Computed properties of MgAgZnPb (F-43m)

This crystal was modelled from MgAgHgSn (F-43m; itself made from Mg2IrAg by substitution) by replacing Hg by Zn, then replacing Sn by Pb.

GPAW relaxed the cell in PBEsol, with GPAW's PBE PAW data sets, plane waves to 550 eV, Gaussian smearing of 0.1 eV. A copy was also relaxed with the machine-learned potential SevenNet-l3i5.

Computing times, on virtual CPUs of a shared server
Method | k-points | One run
PBEsol (GPAW) | 9×9×9 | 74 s on 2 CPUs
LAK (VASP) | 9×9×9 | not given
SevenNet-l3i5 | n/a | under 1 s on 1 CPU
One run is the wall time to compute the 4-atom cell from scratch, at fixed geometry with those k-points, plus any analysis of its bands, orbitals and charges, which differs between methods.

A machine-learned potential finds that this structure, once disturbed, distorts and gains at least 72 meV per atom. The density of states is a broadened average over interpolated bands, and can be 20% or more from the value at the Fermi level itself. The Fermi velocity is from interpolated bands, which at times puts it 10 to 20% too low.

The crystal is cubic (F-43m). Its primitive cell in fractional coordinates:
a, b, c = 4.874, 4.874, 4.874 Å; α, β, γ = 60°, 60°, 60°
Mg 0.75 0.75 0.75
Ag 0.5 0.5 0.5
Pb 0.25 0.25 0.25
Zn 0 0 0

At 0 K, SevenNet-l3i5 finds almost no stiffness against one strain. In PBEsol it is unstable against its elements.

Formation energy (eV/atom): PBEsol gives 0.085, SevenNet-l3i5 gives 0.017
Volume per atom (Å³): PBEsol gives 20.47, SevenNet-l3i5 gives 22.03
Density of states at E_F (states/eV per atom): PBEsol gives 0.47
Mean Fermi velocity (10⁵ m/s): PBEsol gives 10.5

It has no band gap in PBEsol.